Relaxed structures: Ti2CrMoC4

One point defect at a time was put into Ti2CrMoC4: Ti vacancy; Ti-on-Cr antisite. The perfect cell has 32 atoms. Its lattice was held, and the atoms relaxed.

Ti2CrMoC4 (P-1), spin-polarized, relaxed in r2SCAN:
{"group": "P-1", "cell": {"a": 3.034, "b": 5.232, "c": 5.269, "alpha": 80.22, "beta": 73.27, "gamma": 89.98}, "sites": [["C", "2i", 0.1251, 0.8706, 0.7507], ["C", "2i", 0.3771, 0.6233, 0.2471], ["Cr", "1c", 0, 0.5, 0], ["Mo", "1d", 0.5, 0, 0], ["Ti", "2i", 0.2529, 0.2537, 0.4943]]}

Ti2CrMoC4 (P-1), spin-polarized, relaxed in PBEsol:
{"group": "P-1", "cell": {"a": 2.995, "b": 5.161, "c": 5.216, "alpha": 80.51, "beta": 73.31, "gamma": 89.99}, "sites": [["C", "2i", 0.1246, 0.8676, 0.7505], ["C", "2i", 0.3784, 0.6193, 0.2431], ["Cr", "1c", 0, 0.5, 0], ["Mo", "1d", 0.5, 0, 0], ["Ti", "2i", 0.2505, 0.2521, 0.4993]]}

A neutral Ti vacancy in Ti2CrMoC4 (P-1), 32-atom cell, spin-polarized, relaxed in r2SCAN:
31
Lattice="0.0001 -6.0688 0.0008 4.1327 1.5165 5.1376 -5.9593 -1.5178 5.1663" pbc="T T T"
Mo -0.09 -4.542 0.106
C 0.911 -4.544 1.941
C 0.93 -1.517 1.923
Cr -0.472 -3.028 2.582
Cr -0.384 -0.004 2.55
C -1.787 -4.579 3.222
C -1.77 -1.497 3.193
Ti 1.84 -4.543 3.844
Ti 1.831 -1.513 3.849
Ti -3.29 -6.078 3.88
C -4.614 -4.559 4.513
C 0.446 -3.036 4.46
C -4.622 -1.514 4.5
C 0.461 0.003 4.461
Mo -0.966 -4.538 5.024
Mo -0.986 -1.545 5.016
Mo -5.872 -3.024 5.118
C -2.286 -6.073 5.793
C 2.749 -4.545 5.832
C 2.731 -1.518 5.837
C -2.229 -3.033 5.861
Ti -3.613 -4.535 6.441
Ti -3.611 -1.544 6.424
Ti 1.318 -3.01 6.519
Ti 1.36 -0.013 6.477
C -0.036 -4.549 7.127
C -0.058 -1.509 7.092
Cr -1.308 -0.069 7.733
Cr -1.313 -3.007 7.802
C -2.718 -4.549 8.39
C -2.699 -1.523 8.363

A neutral Ti vacancy in Ti2CrMoC4 (P-1), 32-atom cell, spin-polarized, relaxed in PBEsol (doubtful: the cells may be in different spin or electronic states, so their differences needn't come from the stated change):
31
Lattice="-0.0001 -5.9907 -0.0005 4.1072 1.4981 5.0853 -5.8855 -1.4973 5.0833" pbc="T T T"
C 0.888 -4.492 1.938
C 0.891 -1.478 1.925
Cr -0.337 0.018 2.459
Cr -0.525 -3.073 2.587
C -1.737 -4.496 3.149
C -1.746 -1.504 3.135
Ti -3.189 -5.988 3.8
Ti 1.85 -4.484 3.813
Ti 1.83 -1.477 3.801
C -4.52 -4.472 4.396
C 0.459 -2.997 4.405
C -4.544 -1.5 4.39
C 0.466 0.006 4.397
Mo -0.944 -1.521 4.958
Mo -0.932 -4.472 5.079
Mo -5.835 -2.972 5.064
Mo 4.039 -2.977 5.127
C -2.247 -5.995 5.742
C 2.738 -4.485 5.777
C -2.214 -2.998 5.764
C 2.721 -1.493 5.771
Ti -3.628 -4.474 6.333
Ti -3.577 -1.504 6.308
Ti 1.33 -2.965 6.413
Ti 1.383 -0.014 6.396
C -0.043 -4.503 7.042
C -0.048 -1.485 7.05
Cr -1.239 -0.133 7.638
Cr -1.302 -2.955 7.754
C -2.636 -1.501 8.225
C -2.639 -4.467 8.251

A neutral Ti-on-Cr antisite in Ti2CrMoC4 (P-1), 32-atom cell, spin-polarized, relaxed in r2SCAN:
32
Lattice="0.0001 -6.0688 0.0008 4.1327 1.5165 5.1376 -5.9593 -1.5178 5.1663" pbc="T T T"
Mo 0.006 -4.556 0.041
Mo -0.002 -1.52 0.042
C 0.906 -4.553 1.947
C 0.899 -1.516 1.943
Cr -0.457 -3.035 2.576
Cr -0.457 0 2.576
C -1.813 -4.554 3.209
C -1.819 -1.516 3.205
Ti 1.82 -4.553 3.844
Ti 1.81 -1.52 3.842
Ti -3.235 -6.072 3.854
Ti -3.233 -3.03 3.858
C -4.575 -4.554 4.515
C 0.466 -3.033 4.476
C -4.585 -1.519 4.51
C 0.463 -0.003 4.474
Mo -0.911 -4.55 5.11
Mo -0.919 -1.514 5.112
C -2.287 -6.069 5.809
C 2.756 -4.55 5.817
C -2.298 -3.034 5.804
C 2.753 -1.52 5.814
Ti 1.409 -3.033 6.448
Ti 1.399 0 6.446
Ti -3.64 -4.557 6.461
Ti -3.638 -1.515 6.465
C -0.002 -4.56 7.082
C -0.006 -1.509 7.079
Ti -1.37 -3.035 7.728
Cr -1.37 -0.001 7.728
C -2.733 -4.562 8.378
C -2.738 -1.51 8.375

A neutral Ti-on-Cr antisite in Ti2CrMoC4 (P-1), 32-atom cell, spin-polarized, relaxed in PBEsol:
32
Lattice="-0.0001 -5.9907 -0.0005 4.1072 1.4981 5.0853 -5.8855 -1.4973 5.0833" pbc="T T T"
Mo 0.003 -4.499 0.042
Mo -0.001 -1.491 0.039
C 0.882 -4.493 1.948
C 0.877 -1.498 1.943
Cr -0.445 -2.995 2.542
Cr -0.445 0 2.542
C -1.766 -4.493 3.14
C -1.771 -1.497 3.136
Ti -3.168 -5.992 3.798
Ti 1.827 -4.493 3.812
Ti -3.171 -2.993 3.794
Ti 1.837 -1.498 3.806
C -4.511 -4.492 4.44
C 0.473 -2.992 4.404
C -4.525 -1.498 4.419
C 0.477 -0.004 4.407
Mo -0.888 -4.5 5.045
Mo -0.892 -1.492 5.042
C -2.249 -5.99 5.748
C -2.263 -2.996 5.727
C 2.741 -4.488 5.762
C 2.745 -1.501 5.766
Ti -3.604 -4.495 6.373
Ti 1.381 -2.994 6.363
Ti -3.607 -1.496 6.37
Ti 1.391 0.001 6.357
C 0.004 -4.514 7.003
C -0.001 -1.475 6.996
Ti -1.334 -2.995 7.626
Cr -1.334 0.001 7.626
C -2.672 -1.476 8.25
C -2.667 -4.515 8.256
